Relaxed structures: YNbO4

Superlattices of YNbO4 and YTaO4 were built with (001) interfaces. Each has n planes of Nb and then n of Ta, and n was varied. Indices refer to the conventional cell of the ordered crystal (I-4m2). Each stands free: its atoms and lattice relaxed, so the two kinds of layer share one in-plane lattice. The two pure crystals are given unstrained, in the same structure.

YNbO4 (I-4m2), unstable to distortion according to a learned potential, relaxed in PBE (VASP):
{"group": "I-4m2", "cell": {"a": 4.023, "c": 11.076}, "sites": [["Nb", "2a", 0, 0, 0], ["O", "4e", 0, 0, 0.1781], ["O", "4f", 0, 0.5, 0.0252], ["Y", "2c", 0, 0.5, 0.25]]}

Y2TaNbO8 (P-4m2), 2 + 2 superlattice, unstable to distortion according to a learned potential, relaxed in PBE (VASP):
{"group": "P-4m2", "cell": {"a": 4.02, "c": 22.23}, "sites": [["Nb", "2g", 0, 0.5, 0.6247], ["O", "2e", 0, 0, 0.1127], ["O", "2e", 0, 0, 0.3879], ["O", "2f", 0.5, 0.5, 0.1379], ["O", "2f", 0.5, 0.5, 0.3626], ["O", "2g", 0, 0.5, 0.0361], ["O", "2g", 0, 0.5, 0.2145], ["O", "2g", 0, 0.5, 0.5359], ["O", "2g", 0, 0.5, 0.7135], ["Ta", "2g", 0, 0.5, 0.1253], ["Y", "1a", 0, 0, 0], ["Y", "1d", 0, 0, 0.5], ["Y", "2f", 0.5, 0.5, 0.2506]]}
